Relaxed structures: Ca3SiO

Biaxial strain was applied to Ca3SiO in the (010) plane. Positive strain is tensile. The atoms and the rest of the lattice relaxed, so that the only stress is the imposed one.

Ca3SiO (Imma), relaxed in GAM (VASP):
{"group": "Imma", "cell": {"a": 6.683, "b": 9.447, "c": 6.695}, "sites": [["Ca", "4e", 0, 0.25, 0.0296], ["Ca", "8g", 0.25, 0.015, 0.75], ["O", "4a", 0, 0, 0], ["Si", "4e", 0, 0.25, 0.5002]]}

Ca3SiO (Imma), -1.5% biaxial strain in the (010) plane, relaxed in r2SCAN (VASP):
{"group": "Imma", "cell": {"a": 6.551, "b": 9.47, "c": 6.576}, "sites": [["Ca", "4e", 0, 0.25, 0.0345], ["Ca", "8g", 0.25, 0.0181, 0.75], ["O", "4a", 0, 0, 0], ["Si", "4e", 0, 0.25, 0.5024]]}

Ca3SiO (Imma), -1.5% biaxial strain in the (010) plane, relaxed in PBEsol (Quantum ESPRESSO):
{"group": "Imma", "cell": {"a": 6.484, "b": 9.373, "c": 6.505}, "sites": [["Ca", "4e", 0, 0.25, 0.0299], ["Ca", "8g", 0.25, 0.0156, 0.75], ["O", "4a", 0, 0, 0], ["Si", "4e", 0, 0.25, 0.5019]]}

Ca3SiO (Imma), -1.5% biaxial strain in the (010) plane, relaxed in GAM (VASP):
{"group": "Imma", "cell": {"a": 6.584, "b": 9.506, "c": 6.595}, "sites": [["Ca", "4e", 0, 0.25, 0.0264], ["Ca", "8g", 0.25, 0.0136, 0.75], ["O", "4a", 0, 0, 0], ["Si", "4e", 0, 0.25, 0.5013]]}

Ca3SiO (Imma), -3% biaxial strain in the (010) plane, relaxed in r2SCAN (VASP):
{"group": "Imma", "cell": {"a": 6.451, "b": 9.534, "c": 6.476}, "sites": [["Ca", "4e", 0, 0.25, 0.0321], ["Ca", "8g", 0.25, 0.0175, 0.75], ["O", "4a", 0, 0, 0], ["Si", "4e", 0, 0.25, 0.5037]]}

Ca3SiO (Imma), -3% biaxial strain in the (010) plane, relaxed in PBEsol (Quantum ESPRESSO):
{"group": "Imma", "cell": {"a": 6.386, "b": 9.436, "c": 6.406}, "sites": [["Ca", "4e", 0, 0.25, 0.0263], ["Ca", "8g", 0.25, 0.0143, 0.75], ["O", "4a", 0, 0, 0], ["Si", "4e", 0, 0.25, 0.503]]}

Ca3SiO (Imma), -3% biaxial strain in the (010) plane, relaxed in GAM (VASP):
{"group": "Imma", "cell": {"a": 6.484, "b": 9.566, "c": 6.495}, "sites": [["Ca", "4e", 0, 0.25, 0.0223], ["Ca", "8g", 0.25, 0.0118, 0.75], ["O", "4a", 0, 0, 0], ["Si", "4e", 0, 0.25, 0.5022]]}

Ca3SiO (Imma), -4.5% biaxial strain in the (010) plane, relaxed in r2SCAN (VASP):
{"group": "Imma", "cell": {"a": 6.351, "b": 9.604, "c": 6.375}, "sites": [["Ca", "4e", 0, 0.25, 0.031], ["Ca", "8g", 0.25, 0.0176, 0.75], ["O", "4a", 0, 0, 0], ["Si", "4e", 0, 0.25, 0.5051]]}

Ca3SiO (Imma), -4.5% biaxial strain in the (010) plane, relaxed in PBEsol (Quantum ESPRESSO):
{"group": "Imma", "cell": {"a": 6.287, "b": 9.51, "c": 6.307}, "sites": [["Ca", "4e", 0, 0.25, 0.0269], ["Ca", "8g", 0.25, 0.0152, 0.75], ["O", "4a", 0, 0, 0], ["Si", "4e", 0, 0.25, 0.5046]]}

Ca3SiO (Imma), -4.5% biaxial strain in the (010) plane, relaxed in GAM (VASP):
{"group": "Imma", "cell": {"a": 6.383, "b": 9.639, "c": 6.394}, "sites": [["Ca", "4e", 0, 0.25, 0.0175], ["Ca", "8g", 0.25, 0.0095, 0.75], ["O", "4a", 0, 0, 0], ["Si", "4e", 0, 0.25, 0.5025]]}

Ca3SiO (Imma), -4.5% biaxial strain in the (010) plane, other dimensions held, relaxed in r2SCAN (VASP):
{"group": "Imma", "cell": {"a": 6.351, "b": 9.409, "c": 6.375}, "sites": [["Ca", "4e", 0, 0.25, 0.0247], ["Ca", "8g", 0.25, 0.0135, 0.75], ["O", "4a", 0, 0, 0], ["Si", "4e", 0, 0.25, 0.5027]]}

Ca3SiO (Imma), -4.5% biaxial strain in the (010) plane, other dimensions held, relaxed in PBEsol (Quantum ESPRESSO):
{"group": "Imma", "cell": {"a": 6.287, "b": 9.309, "c": 6.307}, "sites": [["Ca", "4e", 0, 0.25, 0.0229], ["Ca", "8g", 0.25, 0.0125, 0.75], ["O", "4a", 0, 0, 0], ["Si", "4e", 0, 0.25, 0.5025]]}

Ca3SiO (Imma), -4.5% biaxial strain in the (010) plane, other dimensions held, relaxed in GAM (VASP):
{"group": "Imma", "cell": {"a": 6.383, "b": 9.448, "c": 6.394}, "sites": [["Ca", "4e", 0, 0.25, 0.0179], ["Ca", "8g", 0.25, 0.0095, 0.75], ["O", "4a", 0, 0, 0], ["Si", "4e", 0, 0.25, 0.5017]]}
